Relaxed structures: Cs4CdZnPb2

In Cs4CdZnPb2, one Zn atom in 4 was replaced by Al or Hg. All runs used one cell of 32 atoms, in which the atoms and the lattice relaxed.

Al substituting for Zn in Cs4CdZnPb2 (C2/m), 1 in 4, relaxed in r2SCAN (our DFT code):
{"group": "C2/m", "cell": {"a": 13.887, "b": 24.291, "c": 11.135, "beta": 127.47}, "sites": [["Al", "2a", 0, 0, 0], ["Cd", "4h", 0, 0.2485, 0.5], ["Cd", "4i", 0.24, 0, 0.0062], ["Cs", "8j", 0.0477, 0.1662, 0.8491], ["Cs", "8j", 0.0517, 0.3328, 0.8498], ["Cs", "8j", 0.1936, 0.415, 0.64], ["Cs", "8j", 0.2069, 0.0831, 0.6616], ["Pb", "4i", 0.0058, 0.5, 0.7641], ["Pb", "4i", 0.0124, 0, 0.2514], ["Pb", "8j", 0.2482, 0.2512, 0.2589], ["Zn", "2b", 0, 0.5, 0], ["Zn", "4f", 0.25, 0.25, 0.5]]}

Al substituting for Zn in Cs4CdZnPb2 (C2/m), 1 in 4, relaxed in PBEsol (our DFT code):
{"group": "C2/m", "cell": {"a": 13.6, "b": 23.84, "c": 10.964, "beta": 127.33}, "sites": [["Al", "2a", 0, 0, 0], ["Cd", "4h", 0, 0.2486, 0.5], ["Cd", "4i", 0.2416, 0, 0.0068], ["Cs", "8j", 0.0485, 0.1659, 0.85], ["Cs", "8j", 0.0515, 0.3335, 0.8496], ["Cs", "8j", 0.1948, 0.4145, 0.6422], ["Cs", "8j", 0.2061, 0.0837, 0.6607], ["Pb", "4i", 0.0016, 0.5, 0.7574], ["Pb", "4i", 0.0133, 0, 0.2557], ["Pb", "8j", 0.2455, 0.2512, 0.2534], ["Zn", "2b", 0, 0.5, 0], ["Zn", "4f", 0.25, 0.25, 0.5]]}

Al substituting for Zn in Cs4CdZnPb2 (C2/m), 1 in 4, relaxed in r2SCAN+rVV10 (our DFT code):
{"group": "C2/m", "cell": {"a": 13.491, "b": 23.898, "c": 10.963, "beta": 126.75}, "sites": [["Al", "2a", 0, 0, 0], ["Cd", "4h", 0, 0.2486, 0.5], ["Cd", "4i", 0.2415, 0, 0.0059], ["Cs", "8j", 0.0512, 0.1657, 0.8539], ["Cs", "8j", 0.0533, 0.3337, 0.8533], ["Cs", "8j", 0.192, 0.4151, 0.6376], ["Cs", "8j", 0.2037, 0.0836, 0.6554], ["Pb", "4i", 0.0021, 0.5, 0.7585], ["Pb", "4i", 0.0124, 0, 0.2548], ["Pb", "8j", 0.2461, 0.2508, 0.2547], ["Zn", "2b", 0, 0.5, 0], ["Zn", "4f", 0.25, 0.25, 0.5]]}

Al substituting for Zn in Cs4CdZnPb2 (C2/m), 1 in 4, relaxed in HSE06 (our DFT code):
{"group": "C2/m", "cell": {"a": 13.974, "b": 24.409, "c": 11.258, "beta": 127.36}, "sites": [["Al", "2a", 0, 0, 0], ["Cd", "4h", 0, 0.2487, 0.5], ["Cd", "4i", 0.2444, 0, 0.0066], ["Cs", "8j", 0.0474, 0.1663, 0.8488], ["Cs", "8j", 0.052, 0.3333, 0.8505], ["Cs", "8j", 0.1948, 0.4152, 0.6425], ["Cs", "8j", 0.2058, 0.0837, 0.6586], ["Pb", "4i", 0.0029, 0.5, 0.7614], ["Pb", "4i", 0.0086, 0, 0.2461], ["Pb", "8j", 0.2489, 0.2512, 0.2595], ["Zn", "2b", 0, 0.5, 0], ["Zn", "4f", 0.25, 0.25, 0.5]]}

Hg substituting for Zn in Cs4CdZnPb2 (C2/m), 1 in 4, relaxed in r2SCAN (our DFT code):
{"group": "C2/m", "cell": {"a": 14.36, "b": 24.25, "c": 11.204, "beta": 129.47}, "sites": [["Cd", "4h", 0, 0.2511, 0.5], ["Cd", "4i", 0.2468, 0.5, 0.0041], ["Cs", "8j", 0.0472, 0.3331, 0.845], ["Cs", "8j", 0.0475, 0.1669, 0.8432], ["Cs", "8j", 0.204, 0.4176, 0.6571], ["Cs", "8j", 0.2046, 0.0844, 0.6548], ["Hg", "2a", 0, 0, 0], ["Pb", "4i", 0.0017, 0, 0.7479], ["Pb", "4i", 0.0041, 0.5, 0.2417], ["Pb", "8j", 0.2475, 0.2486, 0.26], ["Zn", "2b", 0, 0.5, 0], ["Zn", "4f", 0.25, 0.25, 0.5]]}

Hg substituting for Zn in Cs4CdZnPb2 (C2/m), 1 in 4, relaxed in PBEsol (our DFT code):
{"group": "C2/m", "cell": {"a": 14.052, "b": 23.78, "c": 11.036, "beta": 129.19}, "sites": [["Cd", "4h", 0, 0.2492, 0.5], ["Cd", "4i", 0.2473, 0, 0.0042], ["Cs", "8j", 0.0476, 0.3338, 0.8435], ["Cs", "8j", 0.0476, 0.1664, 0.8451], ["Cs", "8j", 0.2031, 0.0831, 0.6561], ["Cs", "8j", 0.2044, 0.4151, 0.6549], ["Hg", "2b", 0, 0.5, 0], ["Pb", "4i", 0.0014, 0.5, 0.2572], ["Pb", "4i", 0.0061, 0, 0.2465], ["Pb", "8j", 0.2449, 0.2512, 0.2547], ["Zn", "2a", 0, 0, 0], ["Zn", "4f", 0.25, 0.25, 0.5]]}

Hg substituting for Zn in Cs4CdZnPb2 (C2/m), 1 in 4, relaxed in r2SCAN+rVV10 (our DFT code):
{"group": "C2/m", "cell": {"a": 14.044, "b": 23.914, "c": 11.034, "beta": 129.02}, "sites": [["Cd", "4h", 0, 0.2489, 0.5], ["Cd", "4i", 0.2469, 0, 0.0047], ["Cs", "8j", 0.0487, 0.1666, 0.8473], ["Cs", "8j", 0.049, 0.3337, 0.8455], ["Cs", "8j", 0.203, 0.0826, 0.6556], ["Cs", "8j", 0.2036, 0.415, 0.6527], ["Hg", "2b", 0, 0.5, 0], ["Pb", "4i", 0.0002, 0.5, 0.2563], ["Pb", "4i", 0.0056, 0, 0.2454], ["Pb", "8j", 0.2456, 0.2515, 0.256], ["Zn", "2a", 0, 0, 0], ["Zn", "4f", 0.25, 0.25, 0.5]]}

Hg substituting for Zn in Cs4CdZnPb2 (C2/m), 1 in 4, relaxed in HSE06 (VASP):
{"group": "C2/m", "cell": {"a": 14.387, "b": 24.341, "c": 11.308, "beta": 129.12}, "sites": [["Cd", "4h", 0, 0.2509, 0.5], ["Cd", "4i", 0.2465, 0.5, 0.0036], ["Cs", "8j", 0.0481, 0.3336, 0.8468], ["Cs", "8j", 0.0484, 0.1664, 0.8453], ["Cs", "8j", 0.2027, 0.417, 0.6548], ["Cs", "8j", 0.2031, 0.0847, 0.6524], ["Hg", "2a", 0, 0, 0], ["Pb", "4i", 0.0023, 0, 0.7495], ["Pb", "4i", 0.0039, 0.5, 0.2419], ["Pb", "8j", 0.2479, 0.2488, 0.26], ["Zn", "2b", 0, 0.5, 0], ["Zn", "4f", 0.25, 0.25, 0.5]]}
